Relaxed structures: Fe2PtNiN

In Fe2PtNiN, one Fe atom in 12 was replaced by Co or Ru. All runs used one cell of 30 atoms, in which the atoms and the lattice relaxed.

Co substituting for Fe in Fe2PtNiN (P4/mmm), 1 in 12, spin-polarized, relaxed in r2SCAN:
{"group": "C2/m", "cell": {"a": 10.818, "b": 7.68, "c": 8.507, "beta": 107.57}, "sites": [["Co", "2a", 0, 0, 0], ["Fe", "2b", 0, 0.5, 0], ["Fe", "4h", 0, 0.2512, 0.5], ["Fe", "4i", 0.1664, 0.5, 0.6677], ["Fe", "4i", 0.1669, 0, 0.667], ["Fe", "8j", 0.1661, 0.2454, 0.1661], ["N", "4g", 0, 0.2467, 0], ["N", "8j", 0.167, 0.2503, 0.6672], ["Ni", "4f", 0.25, 0.25, 0.5], ["Ni", "8j", 0.083, 0.2476, 0.8336], ["Pt", "4i", 0.0836, 0, 0.3362], ["Pt", "4i", 0.0837, 0.5, 0.3326], ["Pt", "4i", 0.2474, 0.5, 0.0016]]}

Co substituting for Fe in Fe2PtNiN (P4/mmm), 1 in 12, spin-polarized, relaxed in PBEsol:
{"group": "C2/m", "cell": {"a": 10.722, "b": 7.546, "c": 8.475, "beta": 108.4}, "sites": [["Co", "2a", 0, 0, 0], ["Fe", "2b", 0, 0.5, 0], ["Fe", "4h", 0, 0.2508, 0.5], ["Fe", "4i", 0.1659, 0, 0.6665], ["Fe", "4i", 0.1665, 0.5, 0.6686], ["Fe", "8j", 0.1662, 0.2467, 0.1664], ["N", "4g", 0, 0.2471, 0], ["N", "8j", 0.1669, 0.2503, 0.6666], ["Ni", "4f", 0.25, 0.25, 0.5], ["Ni", "8j", 0.0831, 0.2494, 0.8332], ["Pt", "4i", 0.0834, 0, 0.3346], ["Pt", "4i", 0.0838, 0.5, 0.3328], ["Pt", "4i", 0.2488, 0.5, 0.0017]]}

Ru substituting for Fe in Fe2PtNiN (P4/mmm), 1 in 12, spin-polarized, relaxed in r2SCAN:
{"group": "C2/m", "cell": {"a": 10.831, "b": 7.757, "c": 8.522, "beta": 107.47}, "sites": [["Fe", "2b", 0, 0.5, 0], ["Fe", "4h", 0, 0.2516, 0.5], ["Fe", "4i", 0.1658, 0.5, 0.6665], ["Fe", "4i", 0.1667, 0, 0.6668], ["Fe", "8j", 0.1668, 0.2488, 0.1672], ["N", "4g", 0, 0.2565, 0], ["N", "8j", 0.1665, 0.2504, 0.666], ["Ni", "4f", 0.25, 0.25, 0.5], ["Ni", "8j", 0.0829, 0.2513, 0.8326], ["Pt", "4i", 0.0841, 0.5, 0.334], ["Pt", "4i", 0.0847, 0, 0.34], ["Pt", "4i", 0.2458, 0.5, 0.001], ["Ru", "2a", 0, 0, 0]]}

Ru substituting for Fe in Fe2PtNiN (P4/mmm), 1 in 12, spin-polarized, relaxed in PBEsol:
{"group": "C2/m", "cell": {"a": 10.758, "b": 7.583, "c": 8.502, "beta": 108.53}, "sites": [["Fe", "2b", 0, 0.5, 0], ["Fe", "4h", 0, 0.251, 0.5], ["Fe", "4i", 0.1665, 0.5, 0.6683], ["Fe", "4i", 0.1673, 0, 0.6689], ["Fe", "8j", 0.1671, 0.247, 0.1684], ["N", "4g", 0, 0.2573, 0], ["N", "8j", 0.1668, 0.2502, 0.6656], ["Ni", "4f", 0.25, 0.25, 0.5], ["Ni", "8j", 0.0829, 0.2474, 0.8317], ["Pt", "4i", 0.0834, 0.5, 0.3334], ["Pt", "4i", 0.0849, 0, 0.34], ["Pt", "4i", 0.2451, 0.5, 0], ["Ru", "2a", 0, 0, 0]]}
